Relaxed structures: SnGeSSe

Biaxial strain was applied to SnGeSSe in the (001) plane. Positive strain is tensile. Indices refer to the conventional cell of the ordered crystal (Pm). The atoms and the rest of the lattice relaxed, so that the only stress is the imposed one.

SnGeSSe (Pm), -1.5% biaxial strain in the (001) plane, relaxed in r2SCAN+rVV10:
{"group": "Pm", "cell": {"a": 4.447, "b": 3.817, "c": 11.213, "beta": 90.19}, "sites": [["Ge", "1a", 0.1325, 0, 0.877], ["Ge", "1b", 0.8782, 0.5, 0.1168], ["S", "1a", 0.0099, 0, 0.6649], ["S", "1b", 0.4818, 0.5, 0.8537], ["Se", "1a", 0.4983, 0, 0.1363], ["Se", "1b", 0.9775, 0.5, 0.3439], ["Sn", "1a", 0.4055, 0, 0.3792], ["Sn", "1b", 0.6163, 0.5, 0.6281]]}

SnGeSSe (Pm), -1.5% biaxial strain in the (001) plane, relaxed in rVV10:
{"group": "Pm", "cell": {"a": 4.437, "b": 3.937, "c": 11.492, "beta": 90.42}, "sites": [["Ge", "1a", 0.1423, 0, 0.875], ["Ge", "1b", 0.8676, 0.5, 0.1168], ["S", "1a", 0.0283, 0, 0.6623], ["S", "1b", 0.5017, 0.5, 0.8564], ["Se", "1a", 0.4785, 0, 0.1354], ["Se", "1b", 0.961, 0.5, 0.3445], ["Sn", "1a", 0.3974, 0, 0.3791], ["Sn", "1b", 0.6234, 0.5, 0.6305]]}

SnGeSSe (Pm), +1.5% biaxial strain in the (001) plane, relaxed in r2SCAN+rVV10:
{"group": "Pm", "cell": {"a": 4.583, "b": 3.933, "c": 11.03, "beta": 90.2}, "sites": [["Ge", "1a", 0.1381, 0, 0.8766], ["Ge", "1b", 0.8731, 0.5, 0.1163], ["S", "1a", 0.0023, 0, 0.6634], ["S", "1b", 0.4718, 0.5, 0.8538], ["Se", "1a", 0.5098, 0, 0.1366], ["Se", "1b", 0.9854, 0.5, 0.3453], ["Sn", "1a", 0.3931, 0, 0.3803], ["Sn", "1b", 0.6264, 0.5, 0.6277]]}

SnGeSSe (Pm), +1.5% biaxial strain in the (001) plane, relaxed in rVV10:
{"group": "Pm", "cell": {"a": 4.573, "b": 4.057, "c": 11.296, "beta": 90.31}, "sites": [["Ge", "1a", 0.1445, 0, 0.8748], ["Ge", "1b", 0.8663, 0.5, 0.1165], ["S", "1a", 0.0171, 0, 0.6612], ["S", "1b", 0.4872, 0.5, 0.8566], ["Se", "1a", 0.4941, 0, 0.1351], ["Se", "1b", 0.9715, 0.5, 0.3464], ["Sn", "1a", 0.3881, 0, 0.3792], ["Sn", "1b", 0.6312, 0.5, 0.6302]]}

SnGeSSe (Pm), +3% biaxial strain in the (001) plane, relaxed in r2SCAN+rVV10:
{"group": "Pm", "cell": {"a": 4.651, "b": 3.991, "c": 10.924, "beta": 90.18}, "sites": [["Ge", "1a", 0.1405, 0, 0.8769], ["Ge", "1b", 0.871, 0.5, 0.1155], ["S", "1a", 0.9974, 0, 0.663], ["S", "1b", 0.466, 0.5, 0.8537], ["Se", "1a", 0.5163, 0, 0.1368], ["Se", "1b", 0.9905, 0.5, 0.3456], ["Sn", "1a", 0.388, 0, 0.3813], ["Sn", "1b", 0.6303, 0.5, 0.6272]]}

SnGeSSe (Pm), +3% biaxial strain in the (001) plane, relaxed in rVV10:
{"group": "Pm", "cell": {"a": 4.64, "b": 4.117, "c": 11.185, "beta": 90.26}, "sites": [["Ge", "1a", 0.1464, 0, 0.8753], ["Ge", "1b", 0.8647, 0.5, 0.1156], ["S", "1a", 0.0114, 0, 0.6611], ["S", "1b", 0.4802, 0.5, 0.8567], ["Se", "1a", 0.5016, 0, 0.135], ["Se", "1b", 0.9772, 0.5, 0.3466], ["Sn", "1a", 0.3836, 0, 0.38], ["Sn", "1b", 0.6351, 0.5, 0.6298]]}

SnGeSSe (Pm), +3% biaxial strain in the (001) plane, other dimensions held, relaxed in r2SCAN+rVV10:
{"group": "Pm", "cell": {"a": 4.651, "b": 3.991, "c": 11.119, "beta": 90.22}, "sites": [["Ge", "1a", 0.1396, 0, 0.8743], ["Ge", "1b", 0.8719, 0.5, 0.1189], ["S", "1a", 0.9977, 0, 0.6642], ["S", "1b", 0.4665, 0.5, 0.852], ["Se", "1a", 0.5155, 0, 0.138], ["Se", "1b", 0.9898, 0.5, 0.345], ["Sn", "1a", 0.3894, 0, 0.3786], ["Sn", "1b", 0.6295, 0.5, 0.629]]}

SnGeSSe (Pm), +3% biaxial strain in the (001) plane, other dimensions held, relaxed in rVV10:
{"group": "Pm", "cell": {"a": 4.64, "b": 4.117, "c": 11.393, "beta": 90.31}, "sites": [["Ge", "1a", 0.1476, 0, 0.8727], ["Ge", "1b", 0.864, 0.5, 0.1191], ["S", "1a", 0.0132, 0, 0.6622], ["S", "1b", 0.4829, 0.5, 0.855], ["Se", "1a", 0.4985, 0, 0.1359], ["Se", "1b", 0.9746, 0.5, 0.3462], ["Sn", "1a", 0.3837, 0, 0.3772], ["Sn", "1b", 0.6355, 0.5, 0.6317]]}
